Relaxed structures: ScPtAgZn

Films of ScPtAgZn with (110) faces were cut to different thicknesses. Each has the bulk's composition, and bare surfaces. The in-plane lattice was held at the bulk's, and all atoms relaxed.

ScPtAgZn (F-43m), relaxed in PBEsol:
{"group": "F-43m", "cell": {"a": 6.372}, "sites": [["Ag", "4d", 0.25, 0.25, 0.75], ["Pt", "4c", 0.25, 0.25, 0.25], ["Sc", "4a", 0, 0, 0], ["Zn", "4b", 0, 0, 0.5]]}

ScPtAgZn (F-43m), relaxed in r2SCAN+rVV10+SOC:
{"group": "F-43m", "cell": {"a": 6.387}, "sites": [["Ag", "4d", 0.25, 0.25, 0.75], ["Pt", "4c", 0.25, 0.25, 0.25], ["Sc", "4a", 0, 0, 0], ["Zn", "4b", 0, 0, 0.5]]}

The (110) surface of ScPtAgZn (F-43m), 4.5 Å film, relaxed in r2SCAN:
8
Lattice="6.4198 0 0 0 4.5395 0 0 0 15.2532" pbc="T T F"
Ag 1.409 0 6.197
Sc 3.355 2.27 6.513
Pt 4.956 0 6.72
Zn 6.33 2.27 6.698
Pt 1.746 2.27 8.533
Zn 3.12 0 8.555
Sc 0.145 0 8.74
Ag 4.619 2.27 9.057

The (110) surface of ScPtAgZn (F-43m), 4.5 Å film, relaxed in PBEsol:
8
Lattice="6.3723 0 0 0 4.5059 0 0 0 15.2532" pbc="T T F"
Ag 1.407 0 6.287
Sc 3.328 2.253 6.481
Zn 6.279 2.253 6.678
Pt 4.916 0 6.751
Pt 1.73 2.253 8.502
Zn 3.093 0 8.576
Sc 0.142 0 8.772
Ag 4.593 2.253 8.966

The (110) surface of ScPtAgZn (F-43m), 4.5 Å film, relaxed in r2SCAN+rVV10+SOC:
8
Lattice="6.3868 0 0 0 4.5161 0 0 0 15.2532" pbc="T T F"
Ag 1.404 0 6.282
Sc 3.352 2.258 6.436
Zn 6.282 2.258 6.69
Pt 4.929 0 6.786
Pt 1.735 2.258 8.468
Zn 3.089 0 8.563
Sc 0.159 0 8.817
Ag 4.597 2.258 8.971

The (110) surface of ScPtAgZn (F-43m), 6.8 Å film, relaxed in r2SCAN:
12
Lattice="6.4198 0 0 0 4.5395 0 0 0 17.5063" pbc="T T F"
Ag 1.315 0 6.06
Sc 3.208 2.27 6.459
Zn 6.351 2.27 6.545
Pt 4.893 0 6.738
Sc 0.252 0 8.753
Zn 3.25 0 8.753
Pt 1.844 2.27 8.753
Ag 4.847 2.27 8.753
Pt 4.893 0 10.768
Sc 3.208 2.27 11.047
Zn 6.351 2.27 10.961
Ag 1.315 0 11.446

The (110) surface of ScPtAgZn (F-43m), 6.8 Å film, relaxed in PBEsol:
12
Lattice="6.3723 0 0 0 4.5059 0 0 0 17.5063" pbc="T T F"
Ag 1.355 0 6.189
Sc 3.201 2.253 6.456
Zn 6.309 2.253 6.577
Pt 4.853 0 6.732
Sc 0.204 0 8.753
Zn 3.201 0 8.753
Pt 1.809 2.253 8.753
Ag 4.77 2.253 8.753
Pt 4.853 0 10.774
Zn 6.309 2.253 10.929
Sc 3.201 2.253 11.051
Ag 1.355 0 11.318

The (110) surface of ScPtAgZn (F-43m), 6.8 Å film, relaxed in r2SCAN+rVV10+SOC:
12
Lattice="6.3868 0 0 0 4.5161 0 0 0 17.5063" pbc="T T F"
Ag 1.328 0 6.122
Sc 3.205 2.258 6.444
Zn 6.316 2.258 6.56
Pt 4.865 0 6.737
Sc 0.234 0 8.753
Zn 3.226 0 8.753
Pt 1.824 2.258 8.753
Ag 4.802 2.258 8.753
Pt 4.865 0 10.77
Zn 6.316 2.258 10.947
Sc 3.205 2.258 11.062
Ag 1.328 0 11.384

The (110) surface of ScPtAgZn (F-43m), 9.0 Å film, relaxed in r2SCAN:
16
Lattice="6.4198 0 0 0 4.5395 0 0 0 19.7595" pbc="T T F"
Ag 1.115 0 5.708
Zn 6.145 2.27 6.316
Pt 4.78 0 6.726
Sc 2.998 2.27 6.65
Sc 0.413 0 8.418
Zn 3.324 0 8.788
Ag 4.978 2.27 8.754
Pt 1.926 2.27 9.036
Pt 5.136 0 10.724
Ag 1.768 0 11.006
Zn 0.114 2.27 10.972
Sc 3.623 2.27 11.342
Pt 1.57 2.27 13.033
Sc 6.208 0 13.109
Zn 2.935 0 13.444
Ag 4.324 2.27 14.051

The (110) surface of ScPtAgZn (F-43m), 9.0 Å film, relaxed in PBEsol:
16
Lattice="6.3723 0 0 0 4.5059 0 0 0 19.7595" pbc="T T F"
Ag 1.14 0 5.782
Zn 6.13 2.253 6.367
Pt 4.75 0 6.733
Sc 2.985 2.253 6.665
Sc 0.386 0 8.444
Zn 3.282 0 8.779
Ag 4.925 2.253 8.766
Pt 1.891 2.253 9.037
Pt 5.077 0 10.723
Ag 1.738 0 10.994
Zn 0.095 2.253 10.981
Sc 3.573 2.253 11.316
Pt 1.564 2.253 13.027
Sc 6.171 0 13.095
Zn 2.944 0 13.392
Ag 4.326 2.253 13.978

The (110) surface of ScPtAgZn (F-43m), 9.0 Å film, relaxed in r2SCAN+rVV10+SOC:
16
Lattice="6.3868 0 0 0 4.5161 0 0 0 19.7595" pbc="T T F"
Ag 1.11 0 5.728
Zn 6.113 2.258 6.328
Sc 2.983 2.258 6.647
Pt 4.753 0 6.734
Sc 0.413 0 8.428
Zn 3.307 0 8.791
Ag 4.95 2.258 8.755
Pt 1.917 2.258 9.043
Pt 5.111 0 10.716
Ag 1.757 0 11.004
Zn 0.114 2.258 10.968
Sc 3.606 2.258 11.332
Pt 1.56 2.258 13.026
Sc 6.177 0 13.112
Zn 2.919 0 13.431
Ag 4.304 2.258 14.032

The (110) surface of ScPtAgZn (F-43m), 11.3 Å film, relaxed in r2SCAN:
20
Lattice="6.4198 0 0 0 4.5395 0 0 0 22.0127" pbc="T T F"
Ag 1.061 0 5.676
Zn 6.13 2.27 6.272
Sc 2.957 2.27 6.62
Pt 4.719 0 6.693
Sc 0.332 0 8.414
Ag 5.019 2.27 8.692
Zn 3.363 0 8.863
Pt 1.763 2.27 8.936
Ag 1.65 0 11.006
Pt 5.1 0 11.006
Zn 0.082 2.27 11.006
Sc 3.47 2.27 11.006
Zn 3.363 0 13.15
Pt 1.763 2.27 13.076
Ag 5.019 2.27 13.321
Sc 0.332 0 13.599
Pt 4.719 0 15.32
Sc 2.957 2.27 15.393
Zn 6.13 2.27 15.741
Ag 1.061 0 16.337

The (110) surface of ScPtAgZn (F-43m), 11.3 Å film, relaxed in PBEsol:
20
Lattice="6.3723 0 0 0 4.5059 0 0 0 22.0127" pbc="T T F"
Ag 1.094 0 5.779
Zn 6.121 2.253 6.341
Sc 2.954 2.253 6.632
Pt 4.695 0 6.713
Sc 0.297 0 8.47
Ag 4.951 2.253 8.713
Zn 3.317 0 8.864
Pt 1.743 2.253 8.935
Ag 1.639 0 11.006
Pt 5.056 0 11.006
Zn 0.074 2.253 11.006
Sc 3.425 2.253 11.006
Zn 3.317 0 13.149
Pt 1.743 2.253 13.077
Ag 4.951 2.253 13.3
Sc 0.297 0 13.543
Pt 4.695 0 15.3
Sc 2.954 2.253 15.38
Zn 6.121 2.253 15.672
Ag 1.094 0 16.233

The (110) surface of ScPtAgZn (F-43m), 11.3 Å film, relaxed in r2SCAN+rVV10+SOC:
20
Lattice="6.3868 0 0 0 4.5161 0 0 0 22.0127" pbc="T T F"
Ag 1.063 0 5.717
Zn 6.101 2.258 6.298
Sc 2.948 2.258 6.618
Pt 4.698 0 6.704
Sc 0.32 0 8.446
Ag 4.98 2.258 8.703
Zn 3.339 0 8.862
Pt 1.758 2.258 8.943
Ag 1.649 0 11.006
Pt 5.078 0 11.006
Zn 0.083 2.258 11.006
Sc 3.45 2.258 11.006
Pt 1.758 2.258 13.069
Zn 3.339 0 13.151
Ag 4.98 2.258 13.31
Sc 0.32 0 13.566
Pt 4.698 0 15.308
Sc 2.948 2.258 15.395
Zn 6.101 2.258 15.715
Ag 1.063 0 16.295
